Relaxed structures: Ir2PdGa3

In Ir2PdGa3, a fraction x of the Ga atoms was replaced by In. Every composition used one cell of 12 atoms with 6 of these sites, and the atoms and the lattice relaxed.

Ir2PdGa3 (P4/mmm), relaxed in MS0 (VASP):
{"group": "P4/mmm", "cell": {"a": 2.89, "c": 9.928}, "sites": [["Ga", "1d", 0.5, 0.5, 0.5], ["Ga", "2h", 0.5, 0.5, 0.1755], ["Ir", "2g", 0, 0, 0.3366], ["Pd", "1a", 0, 0, 0]]}

Ir4Pd2InGa5 (I4/mmm), relaxed in PBEsol (our DFT code):
{"group": "I4/mmm", "cell": {"a": 4.149, "c": 20.191}, "sites": [["Ga", "2a", 0, 0, 0], ["Ga", "4e", 0, 0, 0.1661], ["Ga", "4e", 0, 0, 0.3336], ["In", "2b", 0, 0, 0.5], ["Ir", "8g", 0, 0.5, 0.0901], ["Pd", "4d", 0, 0.5, 0.25]]}

Ir4Pd2InGa5 (I4/mmm), relaxed in HSE06 (our DFT code):
{"group": "I4/mmm", "cell": {"a": 4.155, "c": 20.298}, "sites": [["Ga", "2a", 0, 0, 0], ["Ga", "4e", 0, 0, 0.1651], ["Ga", "4e", 0, 0, 0.3345], ["In", "2b", 0, 0, 0.5], ["Ir", "8g", 0, 0.5, 0.0898], ["Pd", "4d", 0, 0.5, 0.25]]}

Ir2PdIn2Ga (I4mm), relaxed in PBEsol (our DFT code):
{"group": "I4mm", "cell": {"a": 4.256, "c": 21.0}, "sites": [["Ga", "2a", 0, 0, 0.4086], ["Ga", "2a", 0, 0, 0.7512], ["In", "2a", 0, 0, 0.0857], ["In", "2a", 0, 0, 0.2521], ["In", "2a", 0, 0, 0.5855], ["In", "2a", 0, 0, 0.9148], ["Ir", "4b", 0, 0.5, 0.1727], ["Ir", "4b", 0, 0.5, 0.3332], ["Pd", "4b", 0, 0.5, 0.4951]]}

Ir2PdIn2Ga (I4mm), relaxed in MS0 (VASP):
{"group": "I4mm", "cell": {"a": 4.24, "c": 21.05}, "sites": [["Ga", "2a", 0, 0, 0.4079], ["Ga", "2a", 0, 0, 0.7503], ["In", "2a", 0, 0, 0.0866], ["In", "2a", 0, 0, 0.2523], ["In", "2a", 0, 0, 0.5864], ["In", "2a", 0, 0, 0.9141], ["Ir", "4b", 0, 0.5, 0.1733], ["Ir", "4b", 0, 0.5, 0.3327], ["Pd", "4b", 0, 0.5, 0.4952]]}

Ir2PdIn2Ga (I4mm), relaxed in HSE06 (our DFT code):
{"group": "I4mm", "cell": {"a": 4.276, "c": 21.005}, "sites": [["Ga", "2a", 0, 0, 0.407], ["Ga", "2a", 0, 0, 0.7511], ["In", "2a", 0, 0, 0.0865], ["In", "2a", 0, 0, 0.2519], ["In", "2a", 0, 0, 0.5864], ["In", "2a", 0, 0, 0.9145], ["Ir", "4b", 0, 0.5, 0.1731], ["Ir", "4b", 0, 0.5, 0.333], ["Pd", "4b", 0, 0.5, 0.4952]]}

Ir4Pd2In5Ga (I4/mmm), relaxed in PBEsol (our DFT code):
{"group": "I4/mmm", "cell": {"a": 4.292, "c": 21.201}, "sites": [["Ga", "2a", 0, 0, 0], ["In", "2b", 0, 0, 0.5], ["In", "4e", 0, 0, 0.1624], ["In", "4e", 0, 0, 0.3372], ["Ir", "8g", 0, 0.5, 0.0776], ["Pd", "4d", 0, 0.5, 0.25]]}

Ir4Pd2In5Ga (I4/mmm), relaxed in HSE06 (our DFT code):
{"group": "I4/mmm", "cell": {"a": 4.316, "c": 21.175}, "sites": [["Ga", "2a", 0, 0, 0], ["In", "2b", 0, 0, 0.5], ["In", "4e", 0, 0, 0.1617], ["In", "4e", 0, 0, 0.3379], ["Ir", "8g", 0, 0.5, 0.0773], ["Pd", "4d", 0, 0.5, 0.25]]}

Ir2PdIn3 (P4/mmm), relaxed in r2SCAN (our DFT code):
{"group": "P4/mmm", "cell": {"a": 3.081, "c": 10.733}, "sites": [["In", "1d", 0.5, 0.5, 0.5], ["In", "2h", 0.5, 0.5, 0.1712], ["Ir", "2g", 0, 0, 0.3341], ["Pd", "1a", 0, 0, 0]]}

Ir2PdIn3 (P4/mmm), relaxed in PBEsol (our DFT code):
{"group": "P4/mmm", "cell": {"a": 3.059, "c": 10.72}, "sites": [["In", "1d", 0.5, 0.5, 0.5], ["In", "2h", 0.5, 0.5, 0.1705], ["Ir", "2g", 0, 0, 0.3339], ["Pd", "1a", 0, 0, 0]]}

Ir2PdIn3 (P4/mmm), relaxed in MS0 (VASP):
{"group": "P4/mmm", "cell": {"a": 3.05, "c": 10.76}, "sites": [["In", "1d", 0.5, 0.5, 0.5], ["In", "2h", 0.5, 0.5, 0.1717], ["Ir", "2g", 0, 0, 0.3345], ["Pd", "1a", 0, 0, 0]]}

Ir2PdIn3 (P4/mmm), relaxed in HSE06 (our DFT code):
{"group": "P4/mmm", "cell": {"a": 3.079, "c": 10.695}, "sites": [["In", "1d", 0.5, 0.5, 0.5], ["In", "2h", 0.5, 0.5, 0.1721], ["Ir", "2g", 0, 0, 0.3345], ["Pd", "1a", 0, 0, 0]]}
